Relaxed structures: Cu3V2O8

In Cu3V2O8, one V atom in 4 was replaced by Sb or Bi. All runs used one cell of 26 atoms, in which the atoms and the lattice relaxed.

Sb substituting for V in Cu3V2O8 (P-1), 1 in 4, spin-polarized, relaxed in r2SCAN:
26
Lattice="-3.157 5.0862 -0.0791 -1.7903 -2.6757 6.0645 5.3676 2.4475 6.0768" pbc="T T T"
O -2.181 3.623 0.82
O 0.011 2.502 2.056
O 2.211 2.145 3.812
O -2.743 2.211 3.754
O 0.191 -0.127 3.942
Cu -1.556 0.675 4.046
Cu 0.366 5.796 3.989
V -2.394 3.644 4.705
Sb 2.77 3.727 4.735
O -0.725 3.823 5.029
O -1.32 1.317 5.848
O 3.772 1.46 5.854
Cu -4.891 2.382 5.94
Cu 0.199 2.408 6.059
O -3.339 3.473 6.185
O 1.708 3.533 6.307
O 1.179 1.027 7.08
V -2.322 1.163 7.295
V 2.844 1.245 7.362
Cu -0.054 -0.995 8.071
Cu 1.949 4.127 8.128
O 0.263 5.015 8.117
O -2.022 2.571 8.303
O 3.188 2.645 8.367
O 0.374 2.535 9.854
O 2.827 1.212 11.105

Sb substituting for V in Cu3V2O8 (P-1), 1 in 4, spin-polarized, relaxed in PBEsol (doubtful):
26
Lattice="-3.1443 5.0021 -0.0154 -1.8131 -2.5739 6.0812 5.3449 2.483 6.1235" pbc="T T T"
O -2.22 3.534 0.913
O 0.029 2.458 2.049
O 2.171 2.106 3.831
O -2.744 2.233 3.793
O 0.177 -0.059 4.017
Cu -1.613 0.658 4.105
Cu 0.344 5.696 4.098
V -2.379 3.617 4.802
Sb 2.784 3.65 4.824
O -0.689 3.833 5.101
O -1.372 1.383 5.878
O 3.711 1.601 5.851
Cu -4.893 2.394 6.019
Cu 0.16 2.429 6.128
O -3.317 3.417 6.3
O 1.69 3.491 6.432
O 1.104 1.057 7.129
V -2.359 1.228 7.349
V 2.777 1.375 7.393
Cu -0.048 -0.881 8.086
Cu 1.99 4.26 8.174
O 0.258 5.066 8.165
O -2.03 2.594 8.41
O 3.176 2.738 8.43
O 0.334 2.593 10.004
O 2.845 1.347 11.152

Sb substituting for V in Cu3V2O8 (P-1), 1 in 4, spin-polarized, relaxed in HSE06:
26
Lattice="-3.1116 5.2089 -0.1376 -1.9087 -2.8972 6.209 5.3552 2.4763 6.0365" pbc="T T T"
O -2.085 3.765 0.732
O 0.063 2.642 1.982
O -2.788 2.153 3.805
O 2.24 2.185 3.768
Cu 0.399 5.942 3.92
O 0.088 -0.308 4.056
Cu -1.619 0.601 4.122
V -2.472 3.587 4.75
Sb 2.725 3.761 4.713
O -0.83 3.746 5.078
O -1.364 1.233 5.942
O 3.755 1.446 5.876
Cu -4.966 2.287 6.011
Cu 0.16 2.374 6.086
O -3.413 3.417 6.217
O 1.666 3.556 6.268
O 1.205 1.027 7.069
V -2.373 1.07 7.367
V 2.842 1.219 7.375
Cu 1.929 4.122 8.107
O 0.291 5.116 8.058
Cu -0.179 -1.201 8.182
O -2.13 2.473 8.379
O 3.138 2.617 8.378
O 0.235 2.334 9.97
O 2.65 0.998 11.211

Bi substituting for V in Cu3V2O8 (P-1), 1 in 4, spin-polarized, relaxed in r2SCAN (doubtful):
26
Lattice="-3.1723 5.1097 -0.0909 -1.7843 -2.6997 6.0259 5.4437 2.4766 6.0708" pbc="T T T"
O -2.143 3.604 0.704
O 0.006 2.496 2.04
O 2.159 2.117 3.826
O -2.722 2.19 3.767
O 0.229 -0.162 3.9
Cu 0.368 5.887 3.947
Cu -1.517 0.657 4.019
V -2.366 3.646 4.678
Bi 2.843 3.855 4.728
O -0.697 3.816 5.01
O -1.252 1.295 5.82
O 3.862 1.502 5.832
Cu -4.859 2.372 5.852
Cu 0.239 2.41 6.037
O -3.312 3.467 6.155
O 1.669 3.559 6.384
O 1.253 1.034 7.026
V -2.302 1.137 7.23
V 2.909 1.284 7.327
Cu -0.073 -1.055 8.062
O 0.309 5.106 8.115
Cu 1.923 4.106 8.187
O -2.052 2.541 8.264
O 3.229 2.684 8.347
O 0.382 2.706 9.692
O 3.047 1.236 11.057

Bi substituting for V in Cu3V2O8 (P-1), 1 in 4, spin-polarized, relaxed in PBEsol (doubtful):
26
Lattice="-3.1119 5.0595 -0.1293 -1.8472 -2.7762 6.1603 5.3643 2.4218 6.07" pbc="T T T"
O -2.171 3.59 0.579
O -0.014 2.562 1.98
O 2.145 2.242 3.729
O -2.609 2.133 3.775
Cu 0.466 6.092 3.783
O 0.337 -0.213 4.084
Cu -1.605 0.298 4.194
V -2.276 3.493 4.772
Bi 2.684 3.982 4.861
O -0.602 3.611 5.205
O 3.801 1.508 5.812
O -1.35 1.174 5.894
Cu 0.191 2.165 6.128
O -3.348 3.281 6.232
O 1.646 3.159 6.63
O 1.129 0.773 6.986
V -2.397 1.119 7.312
V 2.787 1.217 7.284
O 0.317 5.002 7.991
Cu -0.146 -1.032 8.125
O -2.07 2.533 8.32
Cu 1.686 3.792 8.402
O 3.045 2.462 8.529
O 0.393 2.784 9.734
O 2.948 1.087 11.073
Cu 0.485 4.706 11.949
